Relaxed structures: NaMgAs

Biaxial strain was applied to NaMgAs in the (001) plane. Positive strain is tensile. The atoms and the rest of the lattice relaxed, so that the only stress is the imposed one.

NaMgAs (P4/nmm), -2.4% biaxial strain in the (001) plane, relaxed in PBE (VASP):
{"group": "P4/nmm", "origin": 2, "cell": {"a": 4.313, "c": 7.276}, "sites": [["As", "2c", 0.25, 0.25, 0.7796], ["Mg", "2a", 0.25, 0.75, 0], ["Na", "2c", 0.25, 0.25, 0.3656]]}

NaMgAs (P4/nmm), -1.2% biaxial strain in the (001) plane, relaxed in PBE (VASP):
{"group": "P4/nmm", "origin": 2, "cell": {"a": 4.366, "c": 7.226}, "sites": [["As", "2c", 0.25, 0.25, 0.7811], ["Mg", "2a", 0.25, 0.75, 0], ["Na", "2c", 0.25, 0.25, 0.3659]]}

NaMgAs (P4/nmm), +1.2% biaxial strain in the (001) plane, relaxed in PBE (VASP):
{"group": "P4/nmm", "origin": 2, "cell": {"a": 4.472, "c": 7.122}, "sites": [["As", "2c", 0.25, 0.25, 0.7845], ["Mg", "2a", 0.25, 0.75, 0], ["Na", "2c", 0.25, 0.25, 0.3662]]}

NaMgAs (P4/nmm), +2.4% biaxial strain in the (001) plane, relaxed in PBE (VASP):
{"group": "P4/nmm", "origin": 2, "cell": {"a": 4.525, "c": 7.066}, "sites": [["As", "2c", 0.25, 0.25, 0.7865], ["Mg", "2a", 0.25, 0.75, 0], ["Na", "2c", 0.25, 0.25, 0.3664]]}

NaMgAs (P4/nmm), +2.4% biaxial strain in the (001) plane, other dimensions held, relaxed in PBE (VASP):
{"group": "P4/nmm", "origin": 2, "cell": {"a": 4.525, "c": 7.175}, "sites": [["As", "2c", 0.25, 0.25, 0.7873], ["Mg", "2a", 0.25, 0.75, 0], ["Na", "2c", 0.25, 0.25, 0.367]]}
